Relaxed structures: Pd4Cu5

In Pd4Cu5, every Cu atom was replaced by Mn or Ag. Each began in the structure of Pd4Cu5, and the atoms and the lattice relaxed within its symmetry.

Pd4Cu5 (Immm), relaxed in HSE06:
{"group": "Immm", "cell": {"a": 2.772, "b": 8.145, "c": 10.687}, "sites": [["Cu", "2a", 0, 0, 0], ["Cu", "4g", 0, 0.3477, 0], ["Cu", "4i", 0, 0, 0.3301], ["Pd", "8l", 0, 0.3285, 0.3421]]}

Pd4Cu5 (Immm), relaxed in HSEsol:
{"group": "Immm", "cell": {"a": 2.739, "b": 8.054, "c": 10.531}, "sites": [["Cu", "2a", 0, 0, 0], ["Cu", "4g", 0, 0.3482, 0], ["Cu", "4i", 0, 0, 0.3305], ["Pd", "8l", 0, 0.3286, 0.3421]]}

Pd4Mn5 (Immm), spin-polarized, not the ground state, relaxed in r2SCAN (doubtful: it relaxed to a cell whose proportions differ from the given one's by over 8%):
{"group": "Immm", "cell": {"a": 3.002, "b": 8.835, "c": 10.302}, "sites": [["Mn", "2a", 0, 0, 0], ["Mn", "4g", 0, 0.347, 0], ["Mn", "4i", 0, 0, 0.3092], ["Pd", "8l", 0, 0.3253, 0.3469]]}

Pd4Ag5 (Immm), relaxed in HSE06:
{"group": "Immm", "cell": {"a": 2.884, "b": 8.574, "c": 11.91}, "sites": [["Ag", "2a", 0, 0, 0], ["Ag", "4g", 0, 0.3311, 0], ["Ag", "4i", 0, 0, 0.3289], ["Pd", "8l", 0, 0.3315, 0.3326]]}

Pd4Ag5 (Immm), relaxed in HSEsol:
{"group": "Immm", "cell": {"a": 2.837, "b": 8.447, "c": 11.776}, "sites": [["Ag", "2a", 0, 0, 0], ["Ag", "4g", 0, 0.3312, 0], ["Ag", "4i", 0, 0, 0.3297], ["Pd", "8l", 0, 0.3319, 0.3324]]}

Pd4Ag5 (Immm), held on the lattice of Pd4Cu5, relaxed in PBEsol:
{"group": "Immm", "cell": {"a": 2.709, "b": 8.053, "c": 10.61}, "sites": [["Ag", "2a", 0, 0, 0], ["Ag", "4g", 0, 0.3321, 0], ["Ag", "4i", 0, 0, 0.3326], ["Pd", "8l", 0, 0.3332, 0.3324]]}

Pd4Ag5 (Immm), held on the lattice of Pd4Cu5, relaxed in r2SCAN:
{"group": "Immm", "cell": {"a": 2.734, "b": 8.114, "c": 10.624}, "sites": [["Ag", "2a", 0, 0, 0], ["Ag", "4g", 0, 0.3325, 0], ["Ag", "4i", 0, 0, 0.332], ["Pd", "8l", 0, 0.3329, 0.3328]]}

Pd4Ag5 (Immm), held on the lattice of Pd4Cu5, relaxed in HSE06:
{"group": "Immm", "cell": {"a": 2.772, "b": 8.144, "c": 10.694}, "sites": [["Ag", "2a", 0, 0, 0], ["Ag", "4g", 0, 0.3327, 0], ["Ag", "4i", 0, 0, 0.3313], ["Pd", "8l", 0, 0.3327, 0.333]]}

Pd4Ag5 (Immm), held on the lattice of Pd4Cu5, relaxed in HSEsol:
{"group": "Immm", "cell": {"a": 2.739, "b": 8.054, "c": 10.532}, "sites": [["Ag", "2a", 0, 0, 0], ["Ag", "4g", 0, 0.3327, 0], ["Ag", "4i", 0, 0, 0.3316], ["Pd", "8l", 0, 0.3328, 0.333]]}
